Relaxed structures: AgGaTe2

In AgGaTe2, a fraction x of the Ga atoms was replaced by Al. Every composition used one cell of 16 atoms with 4 of these sites, and the atoms and the lattice relaxed.

AgGaTe2 (P21/c), relaxed in HSE06 (VASP):
{"group": "P2_1/c", "cell": {"a": 8.393, "b": 8.424, "c": 7.569, "beta": 114.34}, "sites": [["Ag", "4e", 0.1418, 0.616, 0.9158], ["Ga", "4e", 0.3354, 0.1339, 0.0034], ["Te", "4e", 0.1593, 0.1629, 0.2242], ["Te", "4e", 0.3208, 0.6366, 0.321]]}

AgGaTe2 (P21/c), relaxed in PBEsol (VASP):
{"group": "P2_1/c", "cell": {"a": 8.305, "b": 8.159, "c": 7.476, "beta": 114.41}, "sites": [["Ag", "4e", 0.1204, 0.6069, 0.9318], ["Ga", "4e", 0.3352, 0.1293, 0.0082], ["Te", "4e", 0.1539, 0.1612, 0.2269], ["Te", "4e", 0.3172, 0.6517, 0.3279]]}

AgGaTe2 (P21/c), relaxed in r2SCAN (VASP):
{"group": "P2_1/c", "cell": {"a": 8.403, "b": 8.293, "c": 7.55, "beta": 114.14}, "sites": [["Ag", "4e", 0.1219, 0.6112, 0.9271], ["Ga", "4e", 0.3368, 0.131, 0.0059], ["Te", "4e", 0.161, 0.1608, 0.228], ["Te", "4e", 0.32, 0.6455, 0.3269]]}

Ag4AlGa3Te8 (P1), relaxed in r2SCAN (VASP):
16
Lattice="8.4049 0.0135 0.0073 0.0134 8.2957 0.007 -3.0932 0.0008 6.8901" pbc="T T T"
Al 2.819 1.088 0.02
Ag 7.134 3.228 0.528
Te 5.158 1.212 1.216
Te 0.666 1.33 1.561
Te 6.222 5.495 1.896
Te 1.696 5.35 2.242
Ag -0.267 7.366 2.938
Ga 4.052 5.248 3.419
Ga 1.281 3.06 3.475
Ag 5.605 0.948 3.981
Te 3.635 2.959 4.659
Te -0.882 2.824 5.013
Te 4.666 6.978 5.333
Te 0.152 7.092 5.701
Ag -1.84 5.081 6.38
Ga 2.506 7.221 6.874

Ag2AlGaTe4 (P21), relaxed in PBEsol (VASP):
{"group": "P2_1", "cell": {"a": 7.487, "b": 8.157, "c": 8.316, "beta": 114.49}, "sites": [["Ag", "2a", 0.1776, 0.8927, 0.1152], ["Ag", "2a", 0.3208, 0.1083, 0.8768], ["Al", "2a", 0.254, 0.3708, 0.3338], ["Ga", "2a", 0.245, 0.629, 0.6633], ["Te", "2a", 0.0251, 0.6591, 0.8439], ["Te", "2a", 0.0762, 0.6524, 0.3164], ["Te", "2a", 0.4266, 0.349, 0.681], ["Te", "2a", 0.4746, 0.3388, 0.1544]]}

Ag2AlGaTe4 (P21), relaxed in r2SCAN (VASP):
{"group": "P2_1", "cell": {"a": 7.556, "b": 8.296, "c": 8.408, "beta": 114.12}, "sites": [["Ag", "2a", 0.1726, 0.8865, 0.1191], ["Ag", "2a", 0.3263, 0.1133, 0.876], ["Al", "2a", 0.2522, 0.3689, 0.3364], ["Ga", "2a", 0.2474, 0.6315, 0.6627], ["Te", "2a", 0.0226, 0.6593, 0.8366], ["Te", "2a", 0.0746, 0.6448, 0.32], ["Te", "2a", 0.4271, 0.3559, 0.6782], ["Te", "2a", 0.4754, 0.3399, 0.1619]]}

Ag4Al3GaTe8 (P1), relaxed in PBEsol (VASP):
16
Lattice="8.3184 0.0148 -0.0243 0.0148 8.155 0.0064 -3.0872 -0.0001 6.8275" pbc="T T T"
Al 2.774 1.049 0.011
Ag 7.099 3.207 0.471
Te 5.116 1.253 1.192
Te 0.604 1.312 1.53
Te 6.18 5.394 1.875
Te 1.661 5.306 2.194
Ag -0.298 7.266 2.909
Ga 1.247 3.026 3.441
Al 4.006 5.147 3.385
Ag 5.582 0.895 3.893
Te 3.605 2.854 4.6
Te -0.936 2.777 4.942
Te 4.626 6.875 5.284
Te 0.118 6.916 5.62
Ag -1.875 4.962 6.322
Al 2.456 7.119 6.807

Ag4Al3GaTe8 (P1), relaxed in r2SCAN (VASP):
16
Lattice="8.4088 0.0138 0.0072 0.0137 8.2963 0.0067 -3.0947 0.0004 6.8959" pbc="T T T"
Al 2.832 1.085 0.013
Ag 7.15 3.214 0.543
Te 5.154 1.208 1.23
Te 0.678 1.325 1.56
Te 6.193 5.483 1.903
Te 1.714 5.34 2.222
Ag -0.258 7.347 2.909
Al 4.04 5.252 3.448
Ga 1.289 3.059 3.471
Ag 5.614 0.964 3.999
Te 3.629 2.967 4.677
Te -0.872 2.827 5.016
Te 4.636 6.993 5.345
Te 0.167 7.1 5.683
Ag -1.836 5.097 6.356
Al 2.489 7.222 6.904

AgAlTe2 (P21/c), relaxed in PBEsol (VASP):
{"group": "P2_1/c", "cell": {"a": 8.321, "b": 8.154, "c": 7.498, "beta": 114.52}, "sites": [["Ag", "4e", 0.1181, 0.6091, 0.925], ["Al", "4e", 0.3355, 0.1288, 0.0014], ["Te", "4e", 0.1569, 0.1592, 0.2232], ["Te", "4e", 0.3183, 0.6514, 0.3217]]}

AgAlTe2 (P21/c), relaxed in r2SCAN (VASP):
{"group": "P2_1/c", "cell": {"a": 8.41, "b": 8.297, "c": 7.561, "beta": 114.12}, "sites": [["Ag", "4e", 0.12, 0.6154, 0.9198], ["Al", "4e", 0.3379, 0.1311, 0.0006], ["Te", "4e", 0.1653, 0.1588, 0.2263], ["Te", "4e", 0.3211, 0.6434, 0.3212]]}
